Relaxed structures: InGaPSb

The amount of Si in strained InGaPSb was varied, by putting it in place of one P atom in cells of 36 and 16 atoms. In each cell the atoms and the lattice normal to the strained plane relaxed.

InGaPSb (P3m1), under -2.4% of biaxial strain in the (0001) plane (on the ordered crystal's own axes), relaxed in PBE (VASP):
{"group": "P3m1", "cell": {"a": 4.187, "c": 7.139}, "sites": [["Ga", "1a", 0, 0, 0.512], ["In", "1b", "1/3", "2/3", 0.9704], ["P", "1a", 0, 0, 0.8468], ["Sb", "1b", "1/3", "2/3", 0.3708]]}

Si substituting for P in InGaPSb (P3m1), under -2.4% of biaxial strain in the (0001) plane (on the ordered crystal's own axes), 11.1% Si, relaxed in PBE (VASP):
{"group": "R3m", "cell": {"a": 12.56, "c": 21.517}, "sites": [["Ga", "3a", 0, 0, 0.2734], ["Ga", "3a", 0, 0, 0.6066], ["Ga", "3a", 0, 0, 0.9396], ["Ga", "18c", 0.0001, 0.3325, 0.939], ["In", "9b", 0.1099, 0.2197, 0.788], ["In", "9b", 0.1102, 0.5551, 0.7885], ["In", "9b", 0.1103, 0.5551, 0.1219], ["P", "3a", 0, 0, 0.1624], ["P", "3a", 0, 0, 0.4954], ["P", "18c", 0.0011, 0.3342, 0.8285], ["Sb", "9b", 0.1096, 0.5548, 0.3209], ["Sb", "9b", 0.1103, 0.5551, 0.9879], ["Sb", "9b", 0.1109, 0.2219, 0.989], ["Si", "3a", 0, 0, 0.829]]}

Si substituting for P in InGaPSb (P3m1), under -2.4% of biaxial strain in the (0001) plane (on the ordered crystal's own axes), 25% Si, relaxed in PBE (VASP):
16
Lattice="-2.0925 3.6263 -7.2256 2.0939 -3.6255 -7.2256 -8.3734 0.0003 0.0009" pbc="T T T"
Sb -6.297 -1.2 -11.808
Sb -2.078 -1.199 -11.756
Ga -6.267 1.216 -10.714
Ga -2.1 1.223 -10.693
P -4.204 -2.427 -8.331
P 0.018 -2.438 -8.319
Si -6.267 1.216 -8.344
P -2.102 1.235 -8.319
In -6.285 -1.178 -7.461
In -2.088 -1.205 -7.501
In -8.349 2.398 -7.461
In -4.209 2.404 -7.417
Sb -6.282 -1.228 -4.583
Sb -2.088 -1.205 -4.607
Ga -6.293 1.202 -3.491
Ga -2.085 1.195 -3.467
